Relaxed structures: Cs2Au2Br3Cl3

Films of Cs2Au2Br3Cl3 with (110) faces were cut to different thicknesses. Each has the bulk's composition, and bare surfaces. Indices refer to the conventional cell of the ordered crystal (Fmm2). On the tetragonal axes of the simpler crystal in which Cl and Br aren't told apart, (110) is of the type {112}. The in-plane lattice was held at the bulk's, and all atoms relaxed.

Cs2Au2Br3Cl3 (Fmm2), relaxed in PBE (Quantum ESPRESSO):
{"group": "Fmm2", "cell": {"a": 11.041, "b": 11.693, "c": 10.909}, "sites": [["Au", "4a", 0, 0, 0.4993], ["Au", "4a", 0, 0, 0.9961], ["Br", "4a", 0, 0, 0.2259], ["Br", "8c", 0, 0.2093, 0.5016], ["Cl", "4a", 0, 0, 0.7775], ["Cl", "8d", 0.2123, 0, 0.9972], ["Cs", "8b", 0.25, 0.25, 0.2518]]}

The (110) surface of Cs2Au2Br3Cl3 (Fmm2), 4.0 Å film, relaxed in PBE (Quantum ESPRESSO) (doubtful: the k-mesh, or the interpolation on it, may be too coarse):
10
Lattice="10.9054 0 0 0 8.0414 0 0 0 16.398" pbc="T T F"
Br 10.896 5.792 6.789
Cl 5.457 1.685 7.211
Cl 3.07 3.793 8.199
Au 5.436 3.793 8.199
Br 7.926 3.793 8.199
Au 10.841 3.793 8.199
Cs 2.66 7.814 8.199
Cs 8.246 7.814 8.199
Cl 5.457 5.901 9.187
Br 10.896 1.794 9.609

The (110) surface of Cs2Au2Br3Cl3 (Fmm2), 8.0 Å film, relaxed in PBE (Quantum ESPRESSO) (doubtful: the k-mesh, or the interpolation on it, may be too coarse):
20
Lattice="10.9054 0 0 0 8.0414 0 0 0 20.4137" pbc="T T F"
Br 10.892 6.084 6.715
Cl 5.55 1.579 6.788
Br 7.92 3.712 8.019
Au 5.441 3.515 8.077
Au 10.831 4.093 8.112
Cl 3.075 3.373 8.178
Cs 2.779 7.816 8.416
Cs 8.144 7.723 8.574
Cl 5.371 5.415 9.437
Br 10.882 2.103 9.546
Br 5.429 1.235 10.867
Cl 10.824 5.964 10.976
Cs 2.691 3.657 11.839
Cs 8.231 3.563 11.998
Cl 8.528 8.007 12.235
Au 5.379 7.287 12.302
Au 10.894 7.865 12.337
Br 2.468 7.668 12.394
Cl 0.097 1.76 13.626
Br 5.439 5.296 13.699

The (110) surface of Cs2Au2Br3Cl3 (Fmm2), 12.0 Å film, relaxed in PBE (Quantum ESPRESSO) (doubtful: the k-mesh, or the interpolation on it, may be too coarse):
30
Lattice="10.9054 0 0 0 8.0414 0 0 0 24.4293" pbc="T T F"
Br 10.893 5.946 6.626
Cl 5.493 1.643 6.774
Au 5.416 3.597 8.039
Br 7.899 3.747 7.973
Au 10.837 4.033 8.138
Cl 3.054 3.461 8.192
Cs 2.73 7.838 8.314
Cs 8.157 7.741 8.446
Cl 5.376 5.549 9.323
Br 10.866 2.082 9.644
Cl 0.013 5.9 10.577
Br 5.5 1.519 10.786
Cs 2.623 3.566 12.215
Cs 8.361 3.566 12.215
Au 0.002 7.587 12.215
Br 2.488 7.587 12.215
Au 5.462 7.587 12.215
Cl 8.536 7.587 12.215
Br 5.5 5.612 13.643
Cl 0.013 1.231 13.852
Br 10.866 5.049 14.786
Cl 5.376 1.582 15.106
Cs 8.157 7.432 15.983
Cs 2.73 7.335 16.115
Cl 3.054 3.67 16.238
Au 10.837 3.099 16.291
Au 5.416 3.535 16.391
Br 7.899 3.385 16.456
Cl 5.493 5.489 17.656
Br 10.893 1.185 17.804

The (110) surface of Cs2Au2Br3Cl3 (Fmm2), 16.1 Å film, relaxed in PBE (Quantum ESPRESSO) (doubtful: the k-mesh, or the interpolation on it, may be too coarse):
40
Lattice="10.9054 0 0 0 8.0414 0 0 0 28.445" pbc="T T F"
Br 10.89 6.005 6.575
Cl 5.495 1.686 6.745
Br 7.885 3.806 7.948
Au 5.406 3.608 8.057
Au 10.809 4.089 8.079
Cl 3.046 3.433 8.246
Cs 2.728 7.843 8.309
Cs 8.148 7.743 8.432
Cl 5.356 5.524 9.396
Br 10.832 2.139 9.581
Cl 10.894 5.986 10.559
Br 5.499 1.386 10.702
Cs 2.653 3.611 12.049
Cs 8.311 3.543 12.197
Br 2.486 7.641 12.192
Au 0 7.693 12.172
Cl 8.538 7.73 12.164
Au 5.463 7.545 12.26
Cl 0.042 1.383 13.755
Br 5.479 5.631 13.78
Cl 5.494 1.501 14.69
Br 0.027 5.294 14.665
Au 0.01 3.38 16.185
Cs 2.859 7.381 16.248
Cl 3.085 3.195 16.281
Au 5.453 3.231 16.273
Br 7.939 3.284 16.253
Cs 8.106 7.314 16.396
Br 0.047 1.497 17.743
Cl 5.441 4.939 17.886
Br 5.38 0.744 18.864
Cl 10.809 5.401 19.049
Cs 2.695 3.182 20.013
Cs 8.181 3.082 20.136
Cl 8.499 7.492 20.199
Au 5.356 6.836 20.366
Au 10.859 7.317 20.388
Br 2.432 7.119 20.497
Cl 0.042 1.198 21.7
Br 5.437 4.92 21.87
